Relaxed structures from a DFT study of interstitial W in HfSiO4 (I41/amd)

They can include metastable forms and reference structures, such as a clean host or a free molecule. Learned potentials proposed many of the starting structures, and made any amorphous part.

A periodic cell (Hf16O64Si16W, charge +2, net moment 2 μB), relaxed in HSE06:
97
Lattice="6.5812 -6.5812 5.9708 6.5812 6.5812 5.9708 -6.5812 -6.5812 5.9708" pbc="T T T"
W 1.638 0.099 1.488
O -1.227 -1.739 2.655
O 1.232 -1.618 2.683
Si -0.03 -1.654 3.742
Hf 3.37 1.663 3.754
O 3.309 -0.441 4.116
O 3.322 -2.877 4.17
O 0.029 -2.863 4.805
O -0.033 -0.411 4.783
Hf 0.026 -4.947 5.196
Si 3.287 -1.637 5.225
O -2.057 -4.824 5.521
O 2.062 -4.954 5.642
O 4.458 -4.943 5.607
O 2.065 1.622 5.563
O 4.491 1.647 5.63
O -4.536 -5.05 5.94
O 2.068 -1.641 6.29
O 4.498 -1.624 6.299
Si 3.269 -4.946 6.721
Si -3.09 -4.837 6.717
Hf -0.007 -1.658 6.721
Hf 6.574 -1.633 6.712
Si 3.252 1.633 6.681
Hf 6.435 4.817 6.654
O -0.024 -6.152 7.116
O -0.016 -3.73 7.131
O 6.435 -3.707 7.083
O 6.593 0.41 7.116
O 6.603 2.814 7.103
O 6.182 -6.157 7.205
O -2.907 -6.157 7.714
O 3.299 -6.152 7.803
O -3.159 -3.707 7.836
O 3.292 -3.73 7.788
O 3.258 0.429 7.768
O 3.244 2.842 7.764
Hf 3.272 -8.23 8.21
Si 0.006 -4.946 8.198
Si 6.366 -4.837 8.202
Hf 3.282 -1.658 8.198
Si 6.592 1.614 8.189
Hf -3.16 -8.346 8.265
O -1.15 -8.273 8.629
O 1.239 -8.213 8.62
O 5.351 -1.666 8.632
O 7.777 -1.68 8.611
O -1.223 -1.624 8.62
O 1.207 -1.641 8.629
O 7.811 -5.051 8.979
O 5.366 1.631 9.23
O 1.213 -4.954 9.277
O -1.183 -4.943 9.312
O 7.787 1.63 9.283
O 5.332 -4.823 9.398
Hf 3.325 1.637 9.616
Si 0.052 -8.24 9.708
Hf 3.249 -4.947 9.723
Si 6.572 -1.67 9.699
Si -0.012 -1.637 9.694
Hf 9.848 1.615 9.708
O 3.231 -9.476 10.121
O 3.302 -7.033 10.118
O 3.246 -2.863 10.114
O 9.821 -2.875 10.117
O 3.308 -0.411 10.136
O 9.844 -0.447 10.114
O -0.047 -2.877 10.749
O 0.036 -9.456 10.773
O 0.013 -7.029 10.776
O 6.626 -2.895 10.769
O 6.555 -0.452 10.772
O -0.034 -0.441 10.803
Hf -0.094 -11.499 11.165
Si 3.285 -8.251 11.19
Hf 0.009 -4.967 11.181
Si 3.305 -1.654 11.177
Si 9.805 -1.658 11.182
Hf 6.531 -4.944 11.274
O 2.07 -4.952 11.606
O 4.49 -4.95 11.659
O 2.043 -1.617 12.236
O 2.079 -8.26 12.278
O 4.505 -8.247 12.257
O 4.502 -1.738 12.264
O 11.007 -1.691 12.261
O 8.618 -1.632 12.27
Si 3.264 -4.968 12.701
Hf 6.585 -1.648 12.68
O 6.599 -6.152 13.122
O 6.613 -3.74 13.125
O 3.264 -6.171 13.774
O 3.253 -3.767 13.787
Hf 3.282 -8.214 14.177
Si 6.604 -4.948 14.209
O 7.792 -4.959 15.327
O 5.365 -4.935 15.26

A periodic cell (Hf16O64Si16W, charge +1, net moment 1 μB), relaxed in HSE06:
97
Lattice="6.5812 -6.5812 5.9708 6.5812 6.5812 5.9708 -6.5812 -6.5812 5.9708" pbc="T T T"
W 1.639 0.145 1.488
O -1.242 -1.741 2.663
O 1.202 -1.607 2.675
Si -0.044 -1.652 3.74
Hf 3.335 1.63 3.71
O 3.335 -0.445 4.14
O 3.302 -2.876 4.172
O 0.034 -2.86 4.805
O -0.046 -0.416 4.788
Hf 0.04 -4.948 5.185
Si 3.293 -1.65 5.231
O -2.03 -4.814 5.507
O 2.069 -4.954 5.639
O 4.46 -4.927 5.61
O 2.057 1.608 5.572
O 4.486 1.637 5.622
O -4.491 -5.008 5.855
O 2.071 -1.638 6.292
O 4.498 -1.644 6.31
Hf 6.462 4.865 6.645
Si -3.077 -4.858 6.694
Si 3.273 -4.946 6.72
Hf -0.006 -1.659 6.717
Hf 6.575 -1.642 6.712
Si 3.255 1.627 6.675
O -0.005 -6.151 7.117
O -0.009 -3.733 7.127
O 6.452 -3.718 7.107
O 6.588 0.412 7.116
O 6.609 2.825 7.1
O 6.099 -6.153 7.238
O -2.824 -6.153 7.682
O 3.28 -6.151 7.802
O -3.176 -3.718 7.812
O 3.284 -3.733 7.792
O 3.264 0.424 7.766
O 3.24 2.835 7.76
Hf 3.274 -8.233 8.195
Si 0.003 -4.946 8.199
Si 6.352 -4.858 8.225
Hf 3.282 -1.659 8.201
Si 6.597 1.625 8.181
Hf -3.187 -8.297 8.274
O -1.15 -8.274 8.631
O 1.237 -8.226 8.627
O 5.353 -1.669 8.638
O 7.776 -1.676 8.612
O -1.223 -1.644 8.609
O 1.204 -1.638 8.627
O 7.767 -5.008 9.064
O 5.371 1.635 9.223
O 1.207 -4.954 9.28
O -1.185 -4.928 9.309
O 7.79 1.627 9.279
O 5.306 -4.814 9.412
Hf 3.324 1.642 9.621
Si 0.044 -8.255 9.714
Hf 3.236 -4.948 9.733
Si -0.018 -1.65 9.688
Si 6.574 -1.669 9.703
Hf 9.866 1.626 9.707
O 3.233 -9.469 10.114
O 3.296 -7.032 10.119
O 3.241 -2.86 10.114
O 9.82 -2.884 10.104
O 9.845 -0.455 10.111
O 3.321 -0.416 10.131
O -0.027 -2.876 10.747
O 0.037 -9.466 10.786
O 0.011 -7.037 10.779
O 6.624 -2.887 10.776
O 6.561 -0.45 10.77
O -0.06 -0.446 10.778
Hf -0.06 -11.533 11.209
Si 3.282 -8.25 11.187
Hf -0.008 -4.955 11.182
Si 3.319 -1.652 11.179
Si 9.812 -1.673 11.176
Hf 6.532 -4.94 11.268
O 2.067 -4.954 11.61
O 4.485 -4.947 11.666
O 2.073 -1.607 12.243
O 2.081 -8.258 12.278
O 4.503 -8.25 12.251
O 4.518 -1.74 12.256
O 11.007 -1.693 12.259
O 8.619 -1.644 12.263
Si 3.26 -4.956 12.709
Hf 6.583 -1.653 12.694
O 6.593 -6.157 13.123
O 6.616 -3.746 13.13
O 3.268 -6.17 13.774
O 3.247 -3.756 13.789
Hf 3.282 -8.223 14.178
Si 6.601 -4.954 14.215
O 7.8 -4.973 15.318
O 5.371 -4.945 15.267

A periodic cell (Hf16O64Si16W), relaxed in HSE06:
97
Lattice="6.5812 -6.5812 5.9708 6.5812 6.5812 5.9708 -6.5812 -6.5812 5.9708" pbc="T T T"
O 0.505 0.426 1.195
O 1.232 -1.717 2.669
O -1.222 -1.623 2.725
Si 0.037 -1.655 3.754
Hf 3.324 1.63 3.752
O 3.332 -2.878 4.149
O 3.295 -0.449 4.151
O 0 -2.869 4.821
O 0.045 -0.431 4.813
Hf -0.003 -4.951 5.21
Si 3.305 -1.663 5.224
O -2.048 -4.958 5.648
O -4.442 -4.911 5.603
O 2.063 -4.87 5.565
O 4.518 1.626 5.643
O 4.494 -4.956 5.724
O 2.097 1.633 5.675
O 2.088 -1.656 6.291
O 4.51 -1.668 6.309
Si -3.264 -4.948 6.719
Si 3.169 -4.887 6.728
Hf 0.02 -1.66 6.725
Hf 6.595 -1.65 6.716
Si 3.316 1.625 6.732
Hf 6.68 4.882 6.666
O 0.011 -6.159 7.136
O 0.014 -3.738 7.137
O 6.716 -3.701 7.12
O 6.59 0.412 7.13
O 6.574 2.827 7.119
W 4.951 -6.397 7.47
O -3.269 -6.159 7.796
O 2.818 -6.155 7.762
O -3.274 -3.738 7.796
O 3.187 -3.701 7.811
O 3.312 0.412 7.802
O 3.33 2.827 7.812
Hf -3.275 -8.239 8.204
Si 0.005 -4.948 8.214
Si 6.732 -4.888 8.203
Hf 3.307 -1.65 8.216
Si 6.587 1.625 8.2
Hf 3.223 -8.281 8.266
O 1.165 -8.284 8.634
O -1.23 -8.235 8.634
O -1.199 -1.653 8.63
O 1.229 -1.656 8.614
O 5.392 -1.667 8.623
O 7.815 -1.656 8.641
O 5.41 -4.951 9.213
O -1.212 -4.959 9.284
O 1.183 -4.912 9.328
O 5.386 1.627 9.289
O 7.806 1.634 9.257
O 7.839 -4.873 9.366
Si -0.03 -8.259 9.716
Hf 3.276 -4.969 9.677
Si 0.023 -1.662 9.691
Si 6.598 -1.663 9.708
Hf 3.306 1.628 9.71
Hf 9.871 1.636 9.671
O 3.294 -9.463 10.146
O 3.248 -7.033 10.139
O 3.343 -2.884 10.112
O 9.904 -2.869 10.113
O 3.322 -0.456 10.122
O 9.856 -0.43 10.12
O -0.021 -9.466 10.791
O -0.001 -7.038 10.782
O 0.027 -2.881 10.757
O 6.572 -2.878 10.783
O 0.071 -0.452 10.764
O 6.609 -0.448 10.78
Hf 0.048 -11.551 11.226
Si 3.297 -8.243 11.211
Hf 0.016 -4.953 11.192
Hf 6.614 -4.944 11.232
Si 3.352 -1.678 11.187
Si 9.865 -1.655 11.179
O 4.526 -4.974 11.587
O 2.096 -4.949 11.61
O 11.124 -1.618 12.209
O 2.093 -8.237 12.29
O 4.52 -8.234 12.272
O 2.156 -1.704 12.269
O 4.552 -1.654 12.27
O 8.67 -1.718 12.263
Si 3.319 -4.955 12.671
Hf 6.597 -1.658 12.698
O 6.589 -6.163 13.119
O 6.569 -3.745 13.122
O 3.313 -6.163 13.755
O 3.333 -3.745 13.753
Hf 3.303 -8.242 14.181
Si 6.583 -4.956 14.203
O 5.377 -4.973 15.288
O 7.806 -4.949 15.265

A periodic cell (Hf16O64Si16W, charge -1, net moment 1 μB), relaxed in HSE06:
97
Lattice="6.5812 -6.5812 5.9708 6.5812 6.5812 5.9708 -6.5812 -6.5812 5.9708" pbc="T T T"
O 0.51 0.314 1.01
O -1.178 -1.593 2.608
O 1.27 -1.709 2.671
Si 0.041 -1.591 3.71
Hf 3.251 1.608 3.726
O 3.316 -0.465 4.142
O 3.361 -2.899 4.159
O -0.037 -2.821 4.773
O -0.007 -0.391 4.799
Hf -0.033 -4.908 5.19
Si 3.317 -1.673 5.222
O 2.026 -4.817 5.539
O -4.433 -4.886 5.587
O -2.058 -4.95 5.647
O 4.523 1.623 5.631
O 2.106 1.629 5.662
O 4.457 -5.017 5.781
O 2.08 -1.652 6.262
O 4.508 -1.681 6.328
Hf 6.735 4.855 6.599
Si -3.278 -4.96 6.718
Si 3.098 -4.862 6.713
Hf 6.593 -1.703 6.739
Hf 0.01 -1.632 6.691
Si 3.327 1.62 6.718
O 0.01 -6.136 7.126
O 0.014 -3.718 7.12
O 6.564 0.377 7.139
O 6.607 2.803 7.097
O 6.658 -3.746 7.171
W 4.99 -6.412 7.357
O 2.861 -6.162 7.689
O -3.263 -6.184 7.776
O -3.3 -3.753 7.792
O 3.183 -3.685 7.789
O 3.316 0.406 7.793
O 3.305 2.814 7.816
Hf -3.257 -8.263 8.203
Si 0.01 -4.929 8.215
Hf 3.309 -1.643 8.225
Si 6.584 1.61 8.181
Hf 3.234 -8.289 8.255
Si 6.395 -4.88 8.372
O -1.215 -8.248 8.644
O -1.213 -1.704 8.604
O 1.227 -1.647 8.574
O 7.816 -1.644 8.632
O 1.186 -8.277 8.664
O 5.396 -1.659 8.677
O 7.798 1.635 9.246
O -1.224 -4.952 9.268
O 7.756 -4.975 9.334
O 1.212 -4.937 9.302
O 5.374 1.655 9.268
Hf 3.444 -4.97 9.619
O 5.461 -4.284 9.633
Si 0.02 -1.695 9.647
Si -0.022 -8.284 9.738
Si 6.63 -1.631 9.739
Hf 3.296 1.631 9.697
Hf 9.864 1.614 9.668
O 3.32 -9.456 10.133
O 3.297 -7.035 10.101
O 3.282 -2.873 10.091
O 9.85 -2.891 10.093
O 3.326 -0.447 10.132
O 9.881 -0.456 10.16
O 0.075 -2.91 10.715
O 0.017 -0.483 10.701
O -0.011 -9.49 10.815
O -0.011 -7.06 10.793
O 6.605 -0.375 10.765
O 6.81 -2.744 10.91
Si 3.3 -8.232 11.196
Hf 0.033 -4.985 11.165
Si 3.378 -1.69 11.175
Si 9.881 -1.708 11.194
Hf 0.08 -11.595 11.293
Hf 6.604 -4.852 11.268
O 2.074 -4.993 11.626
O 4.514 -5.044 11.66
O 11.138 -1.805 12.214
O 4.592 -1.681 12.245
O 2.088 -8.241 12.27
O 4.506 -8.229 12.273
O 2.201 -1.742 12.27
O 8.71 -1.687 12.311
Si 3.281 -4.991 12.686
Hf 6.635 -1.621 12.725
O 6.579 -6.166 13.148
O 6.571 -3.731 13.168
O 3.271 -6.187 13.794
O 3.319 -3.771 13.767
Hf 3.295 -8.262 14.181
Si 6.568 -4.962 14.234
O 5.355 -4.982 15.31
O 7.805 -4.965 15.278

A periodic cell (Hf16O64Si16W, charge -2), relaxed in HSE06:
97
Lattice="6.5812 -6.5812 5.9708 6.5812 6.5812 5.9708 -6.5812 -6.5812 5.9708" pbc="T T T"
O 0.497 0.29 1.005
O -1.184 -1.646 2.623
O 1.266 -1.705 2.676
Si 0.031 -1.587 3.712
Hf 3.237 1.61 3.72
O 3.319 -0.46 4.141
O 3.347 -2.886 4.151
O -0.023 -2.819 4.783
O -0.01 -0.398 4.812
Hf -0.017 -4.905 5.201
Si 3.311 -1.666 5.221
O 2.042 -4.838 5.547
O -4.435 -4.895 5.588
O 4.52 1.623 5.629
O 4.453 -4.981 5.702
O -2.055 -4.948 5.655
O 2.107 1.63 5.665
O 4.502 -1.684 6.325
O 2.075 -1.627 6.255
Hf 6.719 4.856 6.613
Si -3.281 -4.963 6.716
Si 3.149 -4.86 6.712
Hf 6.59 -1.704 6.744
Hf 0.009 -1.634 6.688
Si 3.331 1.625 6.721
O 0.008 -6.136 7.13
O 0.019 -3.723 7.127
O 6.591 2.805 7.107
O 6.699 -3.725 7.176
O 6.547 0.375 7.151
W 4.962 -6.401 7.396
O 2.83 -6.166 7.684
O -3.269 -6.188 7.772
O -3.304 -3.758 7.793
O 3.126 -3.651 7.755
O 3.318 0.411 7.796
O 3.313 2.818 7.815
Hf -3.263 -8.267 8.197
Si 0.018 -4.934 8.227
Hf 3.306 -1.647 8.233
Si 6.582 1.61 8.186
Hf 3.252 -8.264 8.261
Si 6.346 -4.863 8.369
O -1.218 -8.249 8.643
O -1.214 -1.709 8.605
O 1.221 -1.642 8.571
O 7.818 -1.633 8.642
O 1.179 -8.286 8.658
O 5.4 -1.644 8.678
O 7.802 1.637 9.245
O -1.231 -4.952 9.263
O 1.21 -4.952 9.316
O 7.741 -4.972 9.333
O 5.38 1.654 9.28
Hf 3.549 -5.029 9.516
O 5.485 -4.19 9.636
Si 0.02 -1.698 9.648
Si -0.024 -8.287 9.736
Si 6.631 -1.628 9.744
Hf 3.299 1.629 9.704
Hf 9.877 1.614 9.677
O 3.315 -9.466 10.144
O 3.242 -7.05 10.123
O 3.289 -2.873 10.072
O 9.853 -2.889 10.096
O 9.876 -0.461 10.148
O 3.32 -0.448 10.139
O 0.073 -2.909 10.716
O 0.025 -0.485 10.692
O -0.011 -9.493 10.811
O -0.016 -7.069 10.796
O 6.603 -0.373 10.769
O 6.839 -2.729 10.922
Si 3.289 -8.243 11.205
Hf 0.049 -4.986 11.166
Si 3.375 -1.707 11.168
Si 9.89 -1.701 11.193
Hf 0.057 -11.609 11.321
Hf 6.603 -4.851 11.253
O 4.509 -5.062 11.639
O 2.029 -4.998 11.701
O 11.165 -1.78 12.182
O 4.59 -1.688 12.24
O 2.086 -8.252 12.286
O 4.502 -8.237 12.275
O 2.197 -1.76 12.267
O 8.726 -1.687 12.315
Si 3.285 -4.997 12.679
Hf 6.641 -1.617 12.725
O 6.585 -6.167 13.144
O 6.573 -3.734 13.158
O 3.293 -6.189 13.796
O 3.345 -3.774 13.764
Hf 3.293 -8.261 14.182
Si 6.578 -4.963 14.227
O 5.365 -4.982 15.295
O 7.812 -4.962 15.268

A periodic cell (Hf16O64Si16W, charge -3, net moment 1 μB), relaxed in HSE06:
97
Lattice="6.5812 -6.5812 5.9708 6.5812 6.5812 5.9708 -6.5812 -6.5812 5.9708" pbc="T T T"
O 0.405 0.258 0.952
O 1.177 -1.658 2.607
O -1.28 -1.814 2.731
Si -0.007 -1.628 3.712
Hf 3.217 1.657 3.718
O 3.078 -2.745 4.023
O 3.303 -0.388 4.15
O 0.051 -2.844 4.81
O -0.023 -0.429 4.808
Hf 0.104 -4.927 5.246
Si 3.28 -1.633 5.189
O 4.485 -4.213 5.294
O 2.201 -4.966 5.61
O -4.457 -4.93 5.602
O 4.523 1.645 5.644
O -2.029 -4.943 5.67
O 2.105 1.633 5.651
O 4.507 -1.653 6.262
O 2.089 -1.627 6.277
Si 3.621 -4.868 6.563
Hf 6.72 4.828 6.583
Si -3.283 -4.945 6.704
Hf 0.022 -1.653 6.688
Hf 6.595 -1.712 6.741
Si 3.319 1.6 6.722
O 0.058 -3.745 7.127
O 6.637 2.778 7.107
O 0.021 -6.162 7.154
O 6.668 -3.718 7.201
O 6.575 0.373 7.157
W 4.964 -6.503 7.476
O 3.239 -3.72 7.734
O -3.284 -6.161 7.779
O -3.318 -3.744 7.804
O 3.331 0.373 7.776
O 3.266 2.78 7.824
O 2.925 -6.302 7.99
Hf -3.318 -8.223 8.183
Si 0.022 -4.945 8.227
Hf 3.308 -1.712 8.192
Si 6.585 1.6 8.211
Hf 3.185 -8.328 8.338
Si 6.276 -4.848 8.384
O -1.198 -1.729 8.591
O 1.232 -1.667 8.572
O -1.267 -8.279 8.674
O 1.13 -8.305 8.653
O 5.397 -1.652 8.669
O 7.817 -1.627 8.657
O 7.702 -4.951 9.328
O -1.232 -4.946 9.261
O 1.196 -4.934 9.33
O 5.381 1.648 9.289
O 7.798 1.635 9.284
Hf 3.404 -5.002 9.575
O 5.411 -4.196 9.646
Si 0.024 -1.706 9.64
Si -0.052 -8.289 9.745
Si 6.624 -1.633 9.743
Hf 3.289 1.594 9.723
Hf 9.895 1.713 9.67
O 3.23 -2.882 10.077
O 9.859 -2.846 10.126
O 3.342 -0.466 10.121
O 9.935 -0.428 10.128
O 3.244 -9.502 10.192
O 3.312 -7.073 10.214
O 0.071 -2.924 10.705
O -0.003 -0.495 10.677
O 0.087 -9.466 10.826
O -0.02 -7.049 10.782
O 6.597 -0.387 10.781
O 6.829 -2.743 10.912
Hf 0.03 -4.989 11.179
Hf 6.59 -4.867 11.238
Si 3.375 -1.706 11.158
Si 9.912 -1.628 11.22
Hf -0.088 -11.59 11.332
Si 3.294 -8.283 11.255
O 2.074 -4.989 11.626
O 4.532 -5.057 11.677
O 11.176 -1.809 12.217
O 2.193 -1.729 12.249
O 4.589 -1.698 12.228
O 4.517 -8.304 12.302
O 2.09 -8.245 12.33
O 8.725 -1.651 12.323
Si 3.287 -4.994 12.678
Hf 6.639 -1.64 12.719
O 6.638 -6.187 13.102
O 6.598 -3.749 13.14
O 3.306 -3.75 13.734
O 3.263 -6.187 13.773
Hf 3.3 -8.234 14.216
Si 6.616 -4.993 14.197
O 5.369 -5.05 15.196
O 7.829 -4.99 15.247

A periodic cell (Hf16O64Si16W, charge -4), relaxed in HSE06:
97
Lattice="6.5812 -6.5812 5.9708 6.5812 6.5812 5.9708 -6.5812 -6.5812 5.9708" pbc="T T T"
W 1.638 0.121 1.502
O -1.173 -1.659 2.617
O 1.281 -1.791 2.718
Hf 3.093 1.536 3.503
Si 0.02 -1.614 3.711
O 3.341 -2.906 4.228
O 3.342 -0.485 4.244
O -0.024 -2.83 4.811
O 0.032 -0.419 4.81
Hf -0.074 -4.914 5.239
Si 3.312 -1.689 5.288
O -2.153 -4.954 5.587
O 4.478 -4.929 5.596
O 2.046 -4.929 5.68
O 2.077 1.524 5.681
O 4.57 1.604 5.737
O 2.082 -1.699 6.331
O 4.506 -1.655 6.372
Si -3.563 -4.871 6.556
Hf 6.468 4.887 6.595
Si 3.311 -4.937 6.702
Hf 6.586 -1.703 6.744
Hf -0.008 -1.641 6.686
Si 3.306 1.596 6.703
O 6.109 -6.291 7.016
O -0.046 -3.734 7.133
O 6.578 2.812 7.111
O 0.003 -6.151 7.157
O 6.48 -3.693 7.233
O 6.626 0.388 7.164
O -3.193 -3.693 7.707
O 3.285 -6.151 7.781
O 3.334 -3.734 7.805
O 3.305 0.404 7.807
O 3.252 2.838 7.767
O -2.827 -6.284 7.918
Hf 3.332 -8.21 8.18
Si -0.023 -4.937 8.236
Si 6.603 1.626 8.204
Hf -3.181 -8.274 8.343
Hf 3.295 -1.641 8.251
Si 6.855 -4.867 8.386
O -1.219 -1.655 8.566
O 1.206 -1.702 8.605
O -1.111 -8.316 8.66
O 1.281 -8.266 8.68
O 5.355 -1.607 8.668
O 7.775 -1.638 8.671
O -1.19 -4.931 9.342
O 1.241 -4.929 9.258
O 5.378 1.656 9.264
O 7.792 1.66 9.303
O 5.443 -4.952 9.351
O 7.713 -4.17 9.639
Si -0.024 -1.69 9.649
Hf 3.361 -4.914 9.7
Si 6.552 -1.623 9.749
Hf 9.899 1.611 9.726
Hf 3.281 1.728 9.67
Si 0.069 -8.29 9.758
O 3.525 -9.307 9.987
O 3.284 -6.955 10.127
O 9.915 -2.879 10.065
O 3.31 -2.829 10.129
O 9.836 -0.46 10.123
O 3.253 -0.418 10.128
O -0.054 -2.907 10.71
O -0.051 -0.486 10.692
O -0.045 -9.462 10.844
O 0.033 -7.042 10.786
O 6.584 -0.375 10.782
O 6.341 -2.725 10.924
Si 3.316 -8.204 11.161
Hf -0.03 -4.971 11.183
Hf 6.587 -4.854 11.241
Si 9.799 -1.708 11.152
Si 3.266 -1.613 11.228
O 2.158 -10.755 11.273
Hf 0.196 -11.629 11.438
O 2.076 -4.921 11.605
O 4.49 -4.926 11.645
O 2.093 -8.219 12.238
O 4.513 -8.187 12.241
O 2.005 -1.788 12.223
O 8.586 -1.685 12.229
O 10.979 -1.737 12.25
O 4.458 -1.656 12.322
Si 3.265 -4.955 12.705
Hf 6.536 -1.629 12.729
O 6.564 -6.177 13.103
O 6.616 -3.742 13.142
O 3.241 -6.193 13.745
O 3.289 -3.768 13.797
Hf 3.283 -8.285 14.164
Si 6.562 -4.985 14.206
O 7.792 -5.056 15.228
O 5.297 -4.977 15.171

A periodic cell (Hf16O64Si16W, charge +4), relaxed in HSE06:
97
Lattice="6.5812 -6.5812 5.9708 6.5812 6.5812 5.9708 -6.5812 -6.5812 5.9708" pbc="T T T"
O 1.179 -1.486 2.534
O -1.242 -1.745 2.684
Si -0.008 -1.591 3.733
Hf 3.367 1.682 3.768
O 3.294 -0.433 4.093
O 3.302 -2.848 4.163
O 0.106 -2.812 4.779
O 0.001 -0.357 4.775
Hf 0.032 -4.908 5.204
Si 3.295 -1.61 5.232
O -2.056 -4.813 5.54
O 2.052 1.645 5.532
O 4.446 -4.93 5.615
O 4.483 1.669 5.629
O 2.058 -4.93 5.66
O -4.532 -5.008 5.863
O 2.089 -1.608 6.309
O 4.517 -1.602 6.29
Si 3.261 -4.924 6.739
Si -3.089 -4.8 6.718
Hf 0.029 -1.624 6.748
Hf 6.604 -1.605 6.729
Si 3.235 1.659 6.669
Hf 6.315 4.685 6.725
W -5.088 -6.494 7.035
O -0.039 -6.109 7.116
O -0.022 -3.682 7.147
O 6.44 -3.684 7.075
O 6.591 0.405 7.128
O 6.622 2.771 7.126
O 6.179 -6.115 7.255
O -3.157 -6.216 7.63
O 3.317 -6.125 7.825
O 3.311 -3.711 7.804
O 3.247 0.461 7.764
O 3.229 2.869 7.756
O -3.134 -3.711 7.855
Hf 3.254 -8.201 8.238
Si 0.006 -4.908 8.203
Si 6.385 -4.779 8.225
Hf 3.317 -1.634 8.19
Si 6.592 1.579 8.218
Hf -3.11 -8.358 8.301
O 1.234 -8.162 8.623
O 5.384 -1.651 8.638
O 7.81 -1.672 8.618
O -1.155 -8.215 8.651
O 7.911 -5.217 8.691
O 1.253 -1.594 8.682
O -1.175 -1.506 8.725
O 5.368 1.65 9.249
O -1.209 -4.969 9.29
O 1.206 -4.912 9.288
O 7.784 1.622 9.303
O 5.4 -4.779 9.442
Hf 3.336 1.671 9.587
Si 0.06 -8.177 9.713
Hf 3.252 -4.93 9.73
Si 6.607 -1.648 9.708
Hf 9.816 1.622 9.724
Si 0.062 -1.583 9.771
O 3.238 -9.456 10.133
O 3.323 -7.013 10.137
O 9.824 -2.858 10.121
O 3.305 -2.848 10.119
O 3.377 -0.38 10.145
O 9.842 -0.427 10.127
O 0.045 -9.399 10.765
O 0.033 -6.992 10.793
O 6.672 -2.879 10.775
O -0.044 -2.847 10.792
O 6.573 -0.429 10.78
O 0.166 -0.412 11.003
Hf -0.167 -11.373 11.105
Si 3.452 -1.639 11.147
Si 3.316 -8.233 11.211
Hf 0.006 -4.963 11.18
Si 9.79 -1.642 11.182
Hf 6.491 -4.904 11.345
O 2.059 -4.929 11.606
O 4.468 -4.926 11.678
O 2.176 -1.555 12.233
O 2.111 -8.257 12.297
O 4.539 -8.23 12.287
O 4.571 -1.743 12.291
O 10.986 -1.659 12.273
O 8.629 -1.605 12.286
Si 3.237 -4.946 12.712
Hf 6.625 -1.603 12.685
O 6.601 -6.122 13.137
O 6.603 -3.702 13.155
O 3.253 -6.14 13.794
O 3.22 -3.729 13.788
Hf 3.321 -8.18 14.198
Si 6.6 -4.921 14.218
O 5.347 -4.915 15.261
O 7.773 -4.939 15.34

A periodic cell (Hf16O64Si16W, charge +3, net moment 1 μB), relaxed in HSE06:
97
Lattice="6.5812 -6.5812 5.9708 6.5812 6.5812 5.9708 -6.5812 -6.5812 5.9708" pbc="T T T"
W 1.638 0.102 1.488
O -1.219 -1.737 2.641
O 1.244 -1.552 2.685
Si -0.038 -1.641 3.742
Hf 3.408 1.671 3.77
O 3.319 -0.44 4.117
O 3.329 -2.874 4.175
O 0.041 -2.858 4.791
O -0.038 -0.4 4.785
Hf 0.03 -4.946 5.186
Si 3.291 -1.634 5.234
O -2.067 -4.828 5.501
O 2.062 1.622 5.539
O 2.057 -4.953 5.645
O 4.447 -4.945 5.611
O 4.497 1.656 5.629
O -4.549 -5.158 6.027
O 2.069 -1.64 6.292
O 4.502 -1.624 6.304
Hf 6.394 4.806 6.623
Si -3.049 -4.85 6.727
Si 3.259 -4.944 6.727
Hf -0.006 -1.658 6.72
Hf 6.575 -1.626 6.721
Si 3.244 1.635 6.664
O -0.031 -6.151 7.113
O -0.021 -3.732 7.121
O 6.437 -3.718 7.088
O 6.598 0.419 7.111
O 6.621 2.83 7.103
O 6.184 -6.169 7.193
O -2.909 -6.169 7.725
O 3.237 2.844 7.748
O 3.307 -6.151 7.806
O -3.162 -3.718 7.831
O 3.296 -3.732 7.798
O 3.253 0.432 7.753
Hf 3.266 -8.226 8.212
Si 0.017 -4.944 8.192
Si 6.324 -4.851 8.192
Hf 3.281 -1.659 8.198
Si 6.603 1.621 8.182
Hf -3.118 -8.357 8.296
O -1.137 -8.278 8.639
O 1.243 -8.209 8.62
O 5.35 -1.67 8.635
O 7.775 -1.687 8.611
O -1.227 -1.624 8.615
O 1.206 -1.64 8.627
O 7.825 -5.159 8.892
O 5.374 1.64 9.218
O 1.219 -4.952 9.274
O -1.172 -4.944 9.308
O 7.789 1.633 9.284
O 5.343 -4.827 9.418
Hf 3.346 1.642 9.571
Si 0.068 -8.24 9.718
Hf 3.245 -4.947 9.733
Si 6.571 -1.674 9.702
Si -0.016 -1.635 9.686
Hf 9.838 1.612 9.709
O 3.227 -9.484 10.119
O 3.306 -7.036 10.117
O 3.235 -2.858 10.127
O 9.81 -2.875 10.108
O 3.313 -0.4 10.134
O 9.838 -0.447 10.109
O -0.054 -2.874 10.745
O 0.046 -9.457 10.782
O 0.018 -7.028 10.78
O 6.63 -2.903 10.771
O 6.551 -0.455 10.773
O -0.044 -0.44 10.802
Hf -0.133 -11.49 11.148
Si 3.286 -8.255 11.188
Hf 0.019 -4.97 11.18
Si 9.788 -1.658 11.172
Si 3.313 -1.641 11.176
Hf 6.509 -4.94 11.319
O 2.067 -4.948 11.606
O 4.482 -4.942 11.671
O 2.031 -1.551 12.234
O 2.081 -8.268 12.278
O 4.507 -8.251 12.255
O 4.494 -1.737 12.278
O 10.993 -1.697 12.251
O 8.613 -1.627 12.27
Si 3.254 -4.96 12.707
Hf 6.59 -1.645 12.679
O 6.604 -6.149 13.137
O 6.619 -3.737 13.141
O 3.258 -6.163 13.779
O 3.235 -3.75 13.787
Hf 3.282 -8.207 14.167
Si 6.612 -4.946 14.225
O 5.359 -4.925 15.261
O 7.795 -4.959 15.351
